Relaxed structures: NbMo3S8

A uniaxial stress strained NbMo3S8 along [0001]. Positive strain is tensile. The atoms and the rest of the lattice relaxed, so that the only stress is the imposed one.

NbMo3S8 (P-6m2), relaxed in LDA (SIESTA):
{"group": "P-6m2", "cell": {"a": 3.163, "c": 23.672}, "sites": [["Mo", "1a", 0, 0, 0], ["Mo", "2h", "1/3", "2/3", 0.25], ["Nb", "1b", 0, 0, 0.5], ["S", "2g", 0, 0, 0.1845], ["S", "2g", 0, 0, 0.3155], ["S", "2h", "1/3", "2/3", 0.0655], ["S", "2h", "1/3", "2/3", 0.4323]]}

NbMo3S8 (P-6m2), -1.5% uniaxial strain along [0001], relaxed in PBE+D3(BJ) (VASP):
{"group": "P-6m2", "cell": {"a": 3.187, "c": 23.612}, "sites": [["Mo", "1a", 0, 0, 0], ["Mo", "2h", "1/3", "2/3", 0.2497], ["Nb", "1b", 0, 0, 0.5], ["S", "2g", 0, 0, 0.1842], ["S", "2g", 0, 0, 0.3153], ["S", "2h", "1/3", "2/3", 0.0656], ["S", "2h", "1/3", "2/3", 0.4321]]}

NbMo3S8 (P-6m2), -1.5% uniaxial strain along [0001], relaxed in LDA (SIESTA):
{"group": "P-6m2", "cell": {"a": 3.165, "c": 23.312}, "sites": [["Mo", "1a", 0, 0, 0], ["Mo", "2h", "1/3", "2/3", 0.2497], ["Nb", "1b", 0, 0, 0.5], ["S", "2g", 0, 0, 0.1834], ["S", "2g", 0, 0, 0.316], ["S", "2h", "1/3", "2/3", 0.0663], ["S", "2h", "1/3", "2/3", 0.4314]]}

NbMo3S8 (P-6m2), -0.75% uniaxial strain along [0001], relaxed in PBE+D3(BJ) (VASP):
{"group": "P-6m2", "cell": {"a": 3.186, "c": 23.792}, "sites": [["Mo", "1a", 0, 0, 0], ["Mo", "2h", "1/3", "2/3", 0.2498], ["Nb", "1b", 0, 0, 0.5], ["S", "2g", 0, 0, 0.1847], ["S", "2g", 0, 0, 0.315], ["S", "2h", "1/3", "2/3", 0.0652], ["S", "2h", "1/3", "2/3", 0.4326]]}

NbMo3S8 (P-6m2), -0.75% uniaxial strain along [0001], relaxed in LDA (SIESTA):
{"group": "P-6m2", "cell": {"a": 3.164, "c": 23.489}, "sites": [["Mo", "1a", 0, 0, 0], ["Mo", "2h", "1/3", "2/3", 0.25], ["Nb", "1b", 0, 0, 0.5], ["S", "2g", 0, 0, 0.1841], ["S", "2g", 0, 0, 0.3159], ["S", "2h", "1/3", "2/3", 0.0659], ["S", "2h", "1/3", "2/3", 0.4319]]}

NbMo3S8 (P-6m2), +0.75% uniaxial strain along [0001], relaxed in PBE+D3(BJ) (VASP):
{"group": "P-6m2", "cell": {"a": 3.185, "c": 24.151}, "sites": [["Mo", "1a", 0, 0, 0], ["Mo", "2h", "1/3", "2/3", 0.2499], ["Nb", "1b", 0, 0, 0.5], ["S", "2g", 0, 0, 0.1857], ["S", "2g", 0, 0, 0.3142], ["S", "2h", "1/3", "2/3", 0.0643], ["S", "2h", "1/3", "2/3", 0.4334]]}

NbMo3S8 (P-6m2), +0.75% uniaxial strain along [0001], relaxed in LDA (SIESTA):
{"group": "P-6m2", "cell": {"a": 3.162, "c": 23.844}, "sites": [["Mo", "1a", 0, 0, 0], ["Mo", "2h", "1/3", "2/3", 0.2499], ["Nb", "1b", 0, 0, 0.5], ["S", "2g", 0, 0, 0.1849], ["S", "2g", 0, 0, 0.315], ["S", "2h", "1/3", "2/3", 0.0651], ["S", "2h", "1/3", "2/3", 0.4327]]}

NbMo3S8 (P-6m2), +1.5% uniaxial strain along [0001], relaxed in PBE+D3(BJ) (VASP):
{"group": "P-6m2", "cell": {"a": 3.184, "c": 24.331}, "sites": [["Mo", "1a", 0, 0, 0], ["Mo", "2h", "1/3", "2/3", 0.2501], ["Nb", "1b", 0, 0, 0.5], ["S", "2g", 0, 0, 0.1862], ["S", "2g", 0, 0, 0.314], ["S", "2h", "1/3", "2/3", 0.0639], ["S", "2h", "1/3", "2/3", 0.4339]]}

NbMo3S8 (P-6m2), +1.5% uniaxial strain along [0001], relaxed in LDA (SIESTA):
{"group": "P-6m2", "cell": {"a": 3.161, "c": 24.022}, "sites": [["Mo", "1a", 0, 0, 0], ["Mo", "2h", "1/3", "2/3", 0.2503], ["Nb", "1b", 0, 0, 0.5], ["S", "2g", 0, 0, 0.1857], ["S", "2g", 0, 0, 0.315], ["S", "2h", "1/3", "2/3", 0.0646], ["S", "2h", "1/3", "2/3", 0.4332]]}

NbMo3S8 (P-6m2), +1.5% uniaxial strain along [0001], other dimensions held, relaxed in PBE+D3(BJ) (VASP):
{"group": "P-6m2", "cell": {"a": 3.185, "c": 24.331}, "sites": [["Mo", "1a", 0, 0, 0], ["Mo", "2h", "1/3", "2/3", 0.2501], ["Nb", "1b", 0, 0, 0.5], ["S", "2g", 0, 0, 0.1863], ["S", "2g", 0, 0, 0.314], ["S", "2h", "1/3", "2/3", 0.0639], ["S", "2h", "1/3", "2/3", 0.4339]]}

NbMo3S8 (P-6m2), +1.5% uniaxial strain along [0001], other dimensions held, relaxed in LDA (SIESTA):
{"group": "P-6m2", "cell": {"a": 3.164, "c": 24.022}, "sites": [["Mo", "1a", 0, 0, 0], ["Mo", "2h", "1/3", "2/3", 0.2502], ["Nb", "1b", 0, 0, 0.5], ["S", "2g", 0, 0, 0.1856], ["S", "2g", 0, 0, 0.3148], ["S", "2h", "1/3", "2/3", 0.0646], ["S", "2h", "1/3", "2/3", 0.4332]]}
